Relaxed structures: CoSi2

A uniaxial stress strained CoSi2 along [111]. Positive strain is tensile. The atoms and the rest of the lattice relaxed, so that the only stress is the imposed one.

CoSi2 (Fm-3m), relaxed in WC (GPAW):
{"group": "Fm-3m", "cell": {"a": 5.332}, "sites": [["Co", "4a", 0, 0, 0], ["Si", "8c", 0.25, 0.25, 0.25]]}

CoSi2 (Fm-3m), -1% uniaxial strain along [111], relaxed in PBEsol (VASP):
{"group": "R-3m", "cell": {"a": 3.767, "c": 9.11}, "sites": [["Co", "3a", 0, 0, 0], ["Si", "6c", 0, 0, 0.2512]]}

CoSi2 (Fm-3m), -2% uniaxial strain along [111], relaxed in PBEsol (VASP):
{"group": "R-3m", "cell": {"a": 3.778, "c": 9.018}, "sites": [["Co", "3a", 0, 0, 0], ["Si", "6c", 0, 0, 0.2525]]}

CoSi2 (Fm-3m), -3% uniaxial strain along [111], relaxed in PBEsol (VASP):
{"group": "R-3m", "cell": {"a": 3.789, "c": 8.926}, "sites": [["Co", "3a", 0, 0, 0], ["Si", "6c", 0, 0, 0.2539]]}

CoSi2 (Fm-3m), -3% uniaxial strain along [111], relaxed in WC (GPAW):
{"group": "R-3m", "cell": {"a": 3.804, "c": 8.959}, "sites": [["Co", "3a", 0, 0, 0], ["Si", "6c", 0, 0, 0.254]]}

CoSi2 (Fm-3m), -3% uniaxial strain along [111], relaxed in r2SCAN (GPAW):
{"group": "R-3m", "cell": {"a": 3.802, "c": 8.957}, "sites": [["Co", "3a", 0, 0, 0], ["Si", "6c", 0, 0, 0.254]]}

CoSi2 (Fm-3m), -3% uniaxial strain along [111], relaxed in PW91 (SIESTA):
{"group": "R-3m", "cell": {"a": 3.836, "c": 9.036}, "sites": [["Co", "3a", 0, 0, 0], ["Si", "6c", 0, 0, 0.254]]}

CoSi2 (Fm-3m), -3% uniaxial strain along [111], other dimensions held, relaxed in PBEsol (VASP):
{"group": "R-3m", "cell": {"a": 3.757, "c": 8.926}, "sites": [["Co", "3a", 0, 0, 0], ["Si", "6c", 0, 0, 0.253]]}
